Relaxed structures: TiNiSi

Films of TiNiSi with (10-10) faces were cut to different thicknesses. Each has the bulk's composition, and bare surfaces. Indices refer to the conventional cell of the ordered crystal (P-62m). The in-plane lattice was held at the bulk's, and all atoms relaxed.

TiNiSi (P-62m), relaxed in r2SCAN:
{"group": "P-62m", "cell": {"a": 6.056, "c": 3.668}, "sites": [["Ni", "3g", 0, 0.7527, 0.5], ["Si", "1a", 0, 0, 0], ["Si", "2d", "1/3", "2/3", 0.5], ["Ti", "3f", 0, 0.4249, 0]]}

The (10-10) surface of TiNiSi (P-62m), 5.2 Å film, relaxed in r2SCAN:
9
Lattice="6.0562 0 0 0 3.668 0 0 0 17.4355" pbc="T T F"
Ti 4.328 0 6.593
Si 0.019 1.834 6.885
Ni 2.269 1.834 7.495
Ti 0.415 0 8.718
Si 3.031 0 8.718
Ni 4.519 1.834 8.718
Ni 2.269 1.834 9.94
Si 0.019 1.834 10.551
Ti 4.328 0 10.842

The (10-10) surface of TiNiSi (P-62m), 5.2 Å film, relaxed in PBEsol:
9
Lattice="6.0366 0 0 0 3.6466 0 0 0 17.4355" pbc="T T F"
Ti 4.307 0 6.603
Si 0.021 1.823 6.89
Ni 2.265 1.823 7.491
Ti 0.418 0 8.718
Si 3.016 0 8.718
Ni 4.51 1.823 8.718
Ni 2.265 1.823 9.945
Si 0.021 1.823 10.546
Ti 4.307 0 10.832

The (10-10) surface of TiNiSi (P-62m), 10.5 Å film, relaxed in r2SCAN:
18
Lattice="6.0562 0 0 0 3.668 0 0 0 22.6633" pbc="T T F"
Ti 4.275 0 6.628
Si 6.02 1.834 6.778
Ni 2.166 1.834 7.647
Ti 0.45 0 8.519
Ni 4.504 1.834 8.673
Si 3.042 0 8.813
Ni 2.349 1.834 10.122
Si 0.049 1.834 10.351
Ti 4.398 0 11.007
Ti 1.37 0 11.656
Si 3.077 1.834 12.312
Ni 5.377 1.834 12.541
Si 0.014 0 13.85
Ni 1.476 1.834 13.99
Ti 3.478 0 14.144
Ni 5.194 1.834 15.017
Si 2.992 1.834 15.885
Ti 1.247 0 16.036

The (10-10) surface of TiNiSi (P-62m), 10.5 Å film, relaxed in PBEsol:
18
Lattice="6.0366 0 0 0 3.6466 0 0 0 22.6633" pbc="T T F"
Ti 4.24 0 6.649
Si 5.998 1.823 6.792
Ni 2.17 1.823 7.641
Ti 0.453 0 8.534
Ni 4.492 1.823 8.68
Si 3.031 0 8.834
Ni 2.345 1.823 10.12
Si 0.051 1.823 10.355
Ti 4.384 0 11.006
Ti 1.366 0 11.658
Si 3.069 1.823 12.309
Ni 5.363 1.823 12.544
Si 0.013 0 13.83
Ni 1.474 1.823 13.984
Ti 3.472 0 14.129
Ni 5.188 1.823 15.022
Si 2.98 1.823 15.871
Ti 1.222 0 16.014

The (10-10) surface of TiNiSi (P-62m), 15.7 Å film, relaxed in r2SCAN:
27
Lattice="6.0562 0 0 0 3.668 0 0 0 27.8911" pbc="T T F"
Ti 4.281 0 6.593
Si 6.016 1.834 6.78
Ni 2.157 1.834 7.611
Ti 0.427 0 8.533
Ni 4.491 1.834 8.664
Si 3.028 0 8.759
Ni 2.314 1.834 10.073
Si 0.024 1.834 10.383
Ti 4.358 0 10.95
Ti 1.316 0 11.681
Si 3.058 1.834 12.229
Ni 5.353 1.834 12.622
Si 0.039 0 13.946
Ti 3.528 0 13.946
Ni 1.517 1.834 13.946
Ni 5.353 1.834 15.269
Si 3.058 1.834 15.663
Ti 1.316 0 16.21
Ti 4.358 0 16.941
Si 0.024 1.834 17.508
Ni 2.314 1.834 17.818
Si 3.028 0 19.132
Ni 4.491 1.834 19.227
Ti 0.427 0 19.358
Ni 2.157 1.834 20.28
Si 6.016 1.834 21.112
Ti 4.281 0 21.298

The (10-10) surface of TiNiSi (P-62m), 15.7 Å film, relaxed in PBEsol:
27
Lattice="6.0366 0 0 0 3.6466 0 0 0 27.8911" pbc="T T F"
Ti 4.246 0 6.619
Si 5.994 1.823 6.802
Ni 2.161 1.823 7.613
Ti 0.431 0 8.559
Ni 4.48 1.823 8.678
Si 3.018 0 8.786
Ni 2.307 1.823 10.077
Si 0.024 1.823 10.396
Ti 4.342 0 10.958
Ti 1.31 0 11.696
Si 3.049 1.823 12.232
Ni 5.339 1.823 12.631
Si 0.04 0 13.946
Ti 3.522 0 13.946
Ni 1.512 1.823 13.946
Ni 5.339 1.823 15.26
Si 3.049 1.823 15.659
Ti 1.31 0 16.195
Ti 4.342 0 16.933
Si 0.024 1.823 17.495
Ni 2.307 1.823 17.814
Si 3.018 0 19.105
Ni 4.48 1.823 19.213
Ti 0.431 0 19.332
Ni 2.161 1.823 20.278
Si 5.994 1.823 21.089
Ti 4.246 0 21.272

The (10-10) surface of TiNiSi (P-62m), 20.9 Å film, relaxed in r2SCAN:
36
Lattice="6.0562 0 0 0 3.668 0 0 0 33.1189" pbc="T T F"
Ti 4.272 0 6.588
Si 6.008 1.834 6.768
Ni 2.149 1.834 7.605
Ti 0.422 0 8.521
Ni 4.486 1.834 8.654
Si 3.021 0 8.757
Ni 2.31 1.834 10.068
Si 0.019 1.834 10.37
Ti 4.358 0 10.947
Ti 1.323 0 11.66
Si 3.055 1.834 12.225
Ni 5.346 1.834 12.608
Si 0.026 0 13.907
Ni 1.512 1.834 13.935
Ti 3.512 0 13.954
Ni 5.325 1.834 15.229
Si 3.042 1.834 15.691
Ti 1.29 0 16.153
Ti 4.318 0 16.966
Si 0.014 1.834 17.428
Ni 2.297 1.834 17.889
Ti 0.484 0 19.165
Si 3.054 0 19.212
Ni 4.54 1.834 19.184
Ni 2.318 1.834 20.511
Si 0.027 1.834 20.894
Ti 4.351 0 21.459
Ti 1.33 0 22.172
Si 3.047 1.834 22.749
Ni 5.338 1.834 23.051
Si 6.049 0 24.362
Ni 1.458 1.834 24.465
Ti 3.45 0 24.598
Ni 5.177 1.834 25.514
Si 2.98 1.834 26.351
Ti 1.244 0 26.531

The (10-10) surface of TiNiSi (P-62m), 20.9 Å film, relaxed in PBEsol:
36
Lattice="6.0366 0 0 0 3.6466 0 0 0 33.1189" pbc="T T F"
Ti 4.235 0 6.624
Si 5.985 1.823 6.799
Ni 2.152 1.823 7.616
Ti 0.423 0 8.555
Ni 4.474 1.823 8.677
Si 3.009 0 8.793
Ni 2.302 1.823 10.081
Si 0.018 1.823 10.392
Ti 4.342 0 10.963
Ti 1.315 0 11.684
Si 3.046 1.823 12.237
Ni 5.332 1.823 12.626
Si 0.028 0 13.918
Ni 1.507 1.823 13.945
Ti 3.507 0 13.961
Ni 5.312 1.823 15.231
Si 3.035 1.823 15.693
Ti 1.288 0 16.152
Ti 4.306 0 16.967
Si 0.017 1.823 17.426
Ni 2.294 1.823 17.888
Ti 0.489 0 19.158
Si 3.046 0 19.201
Ni 4.525 1.823 19.174
Ni 2.314 1.823 20.493
Si 0.028 1.823 20.881
Ti 4.333 0 21.435
Ti 1.323 0 22.156
Si 3.036 1.823 22.727
Ni 5.321 1.823 23.038
Si 6.028 0 24.325
Ni 1.455 1.823 24.442
Ti 3.442 0 24.564
Ni 5.171 1.823 25.503
Si 2.967 1.823 26.319
Ti 1.217 0 26.495
